Relaxed structures: Hf2NbN3

In Hf2NbN3, every Nb atom was replaced by Mo, Ru, Ta or W. Each began in the structure of Hf2NbN3, and the atoms and the lattice relaxed within its symmetry.

Hf2NbN3 (Immm), relaxed in r2SCAN:
{"group": "Immm", "cell": {"a": 3.169, "b": 4.472, "c": 9.607}, "sites": [["Hf", "4i", 0, 0, 0.3392], ["N", "2d", 0, 0.5, 0], ["N", "4j", 0, 0.5, 0.3252], ["Nb", "2a", 0, 0, 0]]}

Hf2NbN3 (Immm), relaxed in HSE03+SOC:
{"group": "Immm", "cell": {"a": 3.17, "b": 4.459, "c": 9.552}, "sites": [["Hf", "4i", 0, 0, 0.3385], ["N", "2d", 0, 0.5, 0], ["N", "4j", 0, 0.5, 0.3258], ["Nb", "2a", 0, 0, 0]]}

Hf2NbN3 (Immm), relaxed in HSE06:
{"group": "Immm", "cell": {"a": 3.17, "b": 4.456, "c": 9.555}, "sites": [["Hf", "4i", 0, 0, 0.3386], ["N", "2d", 0, 0.5, 0], ["N", "4j", 0, 0.5, 0.3256], ["Nb", "2a", 0, 0, 0]]}

Hf2MoN3 (Immm), unstable to distortion according to a learned potential, relaxed in r2SCAN:
{"group": "Immm", "cell": {"a": 3.14, "b": 4.471, "c": 9.537}, "sites": [["Hf", "4i", 0, 0, 0.3409], ["Mo", "2a", 0, 0, 0], ["N", "2d", 0, 0.5, 0], ["N", "4j", 0, 0.5, 0.3254]]}

Hf2MoN3 (Immm), unstable to distortion according to a learned potential, relaxed in PBEsol:
{"group": "Immm", "cell": {"a": 3.124, "b": 4.444, "c": 9.448}, "sites": [["Hf", "4i", 0, 0, 0.34], ["Mo", "2a", 0, 0, 0], ["N", "2d", 0, 0.5, 0], ["N", "4j", 0, 0.5, 0.3283]]}

Hf2MoN3 (Immm), unstable to distortion according to a learned potential, relaxed in HSE03+SOC:
{"group": "Immm", "cell": {"a": 3.139, "b": 4.469, "c": 9.474}, "sites": [["Hf", "4i", 0, 0, 0.3403], ["Mo", "2a", 0, 0, 0], ["N", "2d", 0, 0.5, 0], ["N", "4j", 0, 0.5, 0.3259]]}

Hf2MoN3 (Immm), unstable to distortion according to a learned potential, relaxed in HSE06:
{"group": "Immm", "cell": {"a": 3.139, "b": 4.472, "c": 9.463}, "sites": [["Hf", "4i", 0, 0, 0.3402], ["Mo", "2a", 0, 0, 0], ["N", "2d", 0, 0.5, 0], ["N", "4j", 0, 0.5, 0.3257]]}

Hf2RuN3 (Immm), unstable to distortion according to a learned potential, relaxed in r2SCAN:
{"group": "Immm", "cell": {"a": 3.197, "b": 4.501, "c": 9.272}, "sites": [["Hf", "4i", 0, 0, 0.3407], ["N", "2d", 0, 0.5, 0], ["N", "4j", 0, 0.5, 0.3297], ["Ru", "2a", 0, 0, 0]]}

Hf2RuN3 (Immm), unstable to distortion according to a learned potential, relaxed in PBEsol:
{"group": "Immm", "cell": {"a": 3.191, "b": 4.5, "c": 9.095}, "sites": [["Hf", "4i", 0, 0, 0.3386], ["N", "2d", 0, 0.5, 0], ["N", "4j", 0, 0.5, 0.3336], ["Ru", "2a", 0, 0, 0]]}

Hf2RuN3 (Immm), unstable to distortion according to a learned potential, relaxed in HSE03+SOC:
{"group": "Immm", "cell": {"a": 3.183, "b": 4.481, "c": 9.3}, "sites": [["Hf", "4i", 0, 0, 0.3416], ["N", "2d", 0, 0.5, 0], ["N", "4j", 0, 0.5, 0.3302], ["Ru", "2a", 0, 0, 0]]}

Hf2RuN3 (Immm), unstable to distortion according to a learned potential, relaxed in HSE06:
{"group": "Immm", "cell": {"a": 3.182, "b": 4.48, "c": 9.3}, "sites": [["Hf", "4i", 0, 0, 0.3417], ["N", "2d", 0, 0.5, 0], ["N", "4j", 0, 0.5, 0.3303], ["Ru", "2a", 0, 0, 0]]}

Hf2TaN3 (Immm), relaxed in r2SCAN:
{"group": "Immm", "cell": {"a": 3.161, "b": 4.472, "c": 9.553}, "sites": [["Hf", "4i", 0, 0, 0.3382], ["N", "2d", 0, 0.5, 0], ["N", "4j", 0, 0.5, 0.3301], ["Ta", "2a", 0, 0, 0]]}

Hf2TaN3 (Immm), relaxed in PBEsol:
{"group": "Immm", "cell": {"a": 3.147, "b": 4.455, "c": 9.475}, "sites": [["Hf", "4i", 0, 0, 0.3362], ["N", "2d", 0, 0.5, 0], ["N", "4j", 0, 0.5, 0.3326], ["Ta", "2a", 0, 0, 0]]}

Hf2TaN3 (Immm), relaxed in HSE03+SOC:
{"group": "Immm", "cell": {"a": 3.166, "b": 4.465, "c": 9.504}, "sites": [["Hf", "4i", 0, 0, 0.3373], ["N", "2d", 0, 0.5, 0], ["N", "4j", 0, 0.5, 0.3309], ["Ta", "2a", 0, 0, 0]]}

Hf2TaN3 (Immm), relaxed in HSE06:
{"group": "Immm", "cell": {"a": 3.165, "b": 4.461, "c": 9.509}, "sites": [["Hf", "4i", 0, 0, 0.3378], ["N", "2d", 0, 0.5, 0], ["N", "4j", 0, 0.5, 0.3302], ["Ta", "2a", 0, 0, 0]]}

Hf2WN3 (Immm), unstable to distortion according to a learned potential, relaxed in PBEsol:
{"group": "Immm", "cell": {"a": 3.117, "b": 4.441, "c": 9.449}, "sites": [["Hf", "4i", 0, 0, 0.3392], ["N", "2d", 0, 0.5, 0], ["N", "4j", 0, 0.5, 0.3313], ["W", "2a", 0, 0, 0]]}

Hf2WN3 (Immm), unstable to distortion according to a learned potential, relaxed in HSE03+SOC:
{"group": "Immm", "cell": {"a": 3.126, "b": 4.459, "c": 9.51}, "sites": [["Hf", "4i", 0, 0, 0.3413], ["N", "2d", 0, 0.5, 0], ["N", "4j", 0, 0.5, 0.3285], ["W", "2a", 0, 0, 0]]}

Hf2WN3 (Immm), unstable to distortion according to a learned potential, relaxed in HSE06:
{"group": "Immm", "cell": {"a": 3.121, "b": 4.455, "c": 9.518}, "sites": [["Hf", "4i", 0, 0, 0.3416], ["N", "2d", 0, 0.5, 0], ["N", "4j", 0, 0.5, 0.3284], ["W", "2a", 0, 0, 0]]}

Hf2RuN3 (Immm), held on the lattice of Hf2NbN3, relaxed in r2SCAN:
{"group": "Immm", "cell": {"a": 3.169, "b": 4.472, "c": 9.607}, "sites": [["Hf", "4i", 0, 0, 0.3436], ["N", "2d", 0, 0.5, 0], ["N", "4j", 0, 0.5, 0.3276], ["Ru", "2a", 0, 0, 0]]}

Hf2RuN3 (Immm), held on the lattice of Hf2NbN3, relaxed in PBEsol:
{"group": "Immm", "cell": {"a": 3.152, "b": 4.453, "c": 9.514}, "sites": [["Hf", "4i", 0, 0, 0.3429], ["N", "2d", 0, 0.5, 0], ["N", "4j", 0, 0.5, 0.3306], ["Ru", "2a", 0, 0, 0]]}

Hf2RuN3 (Immm), held on the lattice of Hf2NbN3, relaxed in HSE03+SOC:
{"group": "Immm", "cell": {"a": 3.17, "b": 4.459, "c": 9.553}, "sites": [["Hf", "4i", 0, 0, 0.3436], ["N", "2d", 0, 0.5, 0], ["N", "4j", 0, 0.5, 0.3288], ["Ru", "2a", 0, 0, 0]]}

Hf2RuN3 (Immm), held on the lattice of Hf2NbN3, relaxed in HSE06:
{"group": "Immm", "cell": {"a": 3.17, "b": 4.456, "c": 9.555}, "sites": [["Hf", "4i", 0, 0, 0.3438], ["N", "2d", 0, 0.5, 0], ["N", "4j", 0, 0.5, 0.3289], ["Ru", "2a", 0, 0, 0]]}
